Orthorhombic TiTa2Sb from first principles

TiTa2Sb was built from TiNb2Sb (Ama2) by replacing Nb by Ta.

Structure relaxed by r2SCAN in our DFT code. Also run on that structure: the hybrid HSE06 (our DFT code). Relaxed separately: PBEsol (our DFT code) and the machine-learned potential PET-OMat-S.

Computing times, on virtual CPUs of a shared AMD EPYC server
Method | k-points | One run
r2SCAN (our DFT code) | 8×8×8 | 2.6 min on 1 CPU
PBEsol (our DFT code) | 8×8×8 | 88 s on 1 CPU
mBEEF (VASP) | 8×8×8 | not given
revTPSS (VASP) | 8×8×8 | not given
HSE06 (our DFT code) | 7×7×7 | 2.2 min on 8 CPUs
N12-SX (VASP) | 6×6×6 | not given
PET-OMat-S | n/a | under 1 s on 1 CPU
One run is the wall time to compute the 8-atom cell from scratch, at fixed geometry with those k-points, plus any analysis of its bands, orbitals and charges, which differs between methods. N12-SX (VASP) takes its exact exchange from every second k-point along each axis.

HSE06 tends to make a metal's bands too wide and its moments too large, so a GGA is often nearer to measurement. The density of states is a broadened average over interpolated bands, and can be 20% or more from the value at the Fermi level itself. A review of the runs doubts the density of states, as the average over energy may be far from the value at the Fermi level itself, and can even change the other way.

data_TiTa2Sb
_symmetry_space_group_name_H-M 'Ama2'
_symmetry_Int_Tables_number 40
_cell_length_a 5.284
_cell_length_b 7.377
_cell_length_c 7.41
_cell_angle_alpha 90
_cell_angle_beta 90
_cell_angle_gamma 90
loop_
_atom_site_label
_atom_site_fract_x
_atom_site_fract_y
_atom_site_fract_z
Ti1 0.75 0.1294 0.0009
Ta1 0 0 0.614
Ta2 0.25 0.1234 0.25
Sb1 0.25 0.2407 0.8713

Formation energy (eV/atom): r2SCAN gives −0.237, PBEsol gives −0.233, PET-OMat-S gives −0.200
Volume per atom (Å³): r2SCAN gives 18.05, PBEsol gives 17.68, PET-OMat-S gives 18.46
Bulk modulus (GPa): PBEsol gives 176, PET-OMat-S gives 152
Density of states at E_F (states/eV per atom): r2SCAN gives 0.98, HSE06 gives 0.77, PBEsol gives 1.05
Shear modulus (GPa): PBEsol gives 42, PET-OMat-S gives 56
Debye temperature from elasticity (K): PBEsol gives 238, PET-OMat-S gives 273
Highest phonon at Γ (cm⁻¹): PBEsol gives 276, PET-OMat-S gives 282

It has no band gap in r2SCAN, and the states at the Fermi level are mainly Ta d and Ti d. It has none in HSE06 or N12-SX either.

At 0 K, r2SCAN finds no imaginary vibration in a supercell of 64 atoms.